Crystal record: WGa2 (P63/mmc)

WGa2 was derived from WB2 (P63/mmc) by replacing B by Ga.

Method
GPAW relaxed the cell in PBEsol, with GPAW's PBE PAW data sets, plane waves to 500 eV, Gaussian smearing of 0.1 eV. A copy was also relaxed with the machine-learned potential MACE-MPA-0.

Computing times, on virtual CPUs of a shared server
Method | k-points | One run
PBEsol (GPAW) | 11×11×2 | 1.9 min on 2 CPUs
MACE-MPA-0 | n/a | under 1 s on 1 CPU
One run is the wall time to compute the 12-atom cell from scratch, at fixed geometry with those k-points, plus any analysis of its bands, orbitals and charges, which differs between methods.

The cell's proportions changed by 22% as it relaxed. A machine-learned potential finds that this structure, once disturbed, distorts and gains at least 456 meV per atom. The density of states is a broadened average over interpolated bands, and can be 20% or more from the value at the Fermi level itself.

Properties
Property | PBEsol | MACE-MPA-0
Formation energy (eV/atom) | 0.566 | 0.524
Volume per atom (Å³) | 16.58 | 16.41
Bulk modulus (GPa) | n/a | 134
Density of states within 0.4 eV of E_F (states/eV per atom) | 0.64 | n/a

It has no band gap in PBEsol, and the states at the Fermi level are mainly W d.

Stability
At 0 K, MACE-MPA-0 finds it unstable, with imaginary vibration at the zone centre (down to 58i cm⁻¹). In PBEsol it is unstable against its elements.

Structure
The crystal is hexagonal (P63/mmc). Its primitive cell in POSCAR format:
WGa2
1.0
3.9269 0 0
-1.9635 3.4008 0
0 0 14.8971
Ga W
8 4
Direct
0.3333 0.6667 0.541
0.6667 0.3333 0.459
0 0 0.25
0.3333 0.6667 0.959
0.6667 0.3333 0.25
0.6667 0.3333 0.041
0.3333 0.6667 0.75
0 0 0.75
0.3333 0.6667 0.1442
0.6667 0.3333 0.6442
0.3333 0.6667 0.3558
0.6667 0.3333 0.8558